Computed properties of TiRuAl (Amm2)

The starting structure is that of TiCuAl (Amm2), with Cu replaced by Ru.

Method
The geometry is from r2SCAN (VASP, 450 eV cutoff) under symmetry constraints. Single-point runs followed with LDA+SOC (GPAW). Values from PBEsol (VASP) and the machine-learned potential PET-OMAD-S follow a separate relaxation.

Computing times, on virtual CPUs of a shared Intel Xeon server
Method | k-points | One run
r2SCAN (VASP) | 4×8×8 | not given
r2SCAN (GPAW) | 4×8×8 | 6.1 min on 8 CPUs
PBEsol (VASP) | 4×8×8 | not given
LDA+SOC (GPAW) | 4×8×8 | 2.7 min on 8 CPUs
r2SCAN+rVV10 (VASP) | 4×8×8 | not given
PET-OMAD-S | n/a | under 1 s on 1 CPU
One run is the wall time to compute the 12-atom cell from scratch, at fixed geometry with those k-points, plus any analysis of its bands, orbitals and charges, which differs between methods.

The density of states is a broadened average over interpolated bands, and can be 20% or more from the value at the Fermi level itself. The k-mesh alone can make changes of about 3% in the density of states, so its trend here is hardly resolved.

Structure
data_TiRuAl
_symmetry_space_group_name_H-M 'Amm2'
_symmetry_Int_Tables_number 38
_cell_length_a 7.998
_cell_length_b 5.223
_cell_length_c 8.818
_cell_angle_alpha 90
_cell_angle_beta 90
_cell_angle_gamma 90
loop_
_atom_site_label
_atom_site_fract_x
_atom_site_fract_y
_atom_site_fract_z
Al1 0.2529 0 0.0065
Al2 0 0.2417 0.4124
Ti1 0.2166 0 0.6639
Ti2 0.3203 0 0.3262
Ru1 0 0 0.1697
Ru2 0.5 0.2549 0.0884
Ru3 0.5 0 0.8356

Properties
Property | r2SCAN | PBEsol | LDA+SOC | PET-OMAD-S
Formation energy (eV/atom) | −0.474 | −0.405 | n/a | −0.416
Volume per atom (Å³) | 15.35 | 15.15 | n/a | 15.05
Density of states within 0.4 eV of E_F (states/eV per atom) | 0.94 | 1.01 | 1.04 | n/a

It has no band gap in r2SCAN, and the states at the Fermi level are mainly Ru d and Ti d.

Stability
At 0 K, PET-OMAD-S finds it unstable, with imaginary vibration at the zone centre (down to 46i cm⁻¹).